Relaxed structures: Ba2ZrMnO6

In Ba2ZrMnO6, every Zr atom was replaced by Ti, Sn or Hf. Each began in the structure of Ba2ZrMnO6, and the atoms and the lattice relaxed within its symmetry.

Ba2TiMnO6 (P4/mmm), held on the lattice of Ba2ZrMnO6, spin-polarized, relaxed in PBE:
{"group": "P4/mmm", "cell": {"a": 5.712, "c": 4.157}, "sites": [["Ba", "2f", 0, 0.5, 0], ["Mn", "1b", 0, 0, 0.5], ["O", "1a", 0, 0, 0], ["O", "1c", 0.5, 0.5, 0], ["O", "4k", 0.2472, 0.2472, 0.5], ["Ti", "1d", 0.5, 0.5, 0.5]]}
